Relaxed structures: ScInN2

In ScInN2, every Sc atom was replaced by Al, Ga, Y or Bi. Each began in the structure of ScInN2, and the atoms and the lattice relaxed within its symmetry.

AlInN2 (P4/mmm), unstable to distortion according to a learned potential, relaxed in PBE (VASP):
{"group": "P4/mmm", "cell": {"a": 3.148, "c": 4.45}, "sites": [["Al", "1a", 0, 0, 0], ["In", "1d", 0.5, 0.5, 0.5], ["N", "1b", 0, 0, 0.5], ["N", "1c", 0.5, 0.5, 0]]}

GaInN2 (P4/mmm), unstable to distortion according to a learned potential, relaxed in PBE (VASP):
{"group": "P4/mmm", "cell": {"a": 3.205, "c": 4.522}, "sites": [["Ga", "1a", 0, 0, 0], ["In", "1d", 0.5, 0.5, 0.5], ["N", "1b", 0, 0, 0.5], ["N", "1c", 0.5, 0.5, 0]]}

YInN2 (P4/mmm), relaxed in PBE (VASP):
{"group": "P4/mmm", "cell": {"a": 3.411, "c": 4.825}, "sites": [["In", "1d", 0.5, 0.5, 0.5], ["N", "1b", 0, 0, 0.5], ["N", "1c", 0.5, 0.5, 0], ["Y", "1a", 0, 0, 0]]}

AlInN2 (P4/mmm), held on the lattice of ScInN2, relaxed in PBE (VASP):
{"group": "P4/mmm", "cell": {"a": 3.255, "c": 4.659}, "sites": [["Al", "1a", 0, 0, 0], ["In", "1d", 0.5, 0.5, 0.5], ["N", "1b", 0, 0, 0.5], ["N", "1c", 0.5, 0.5, 0]]}
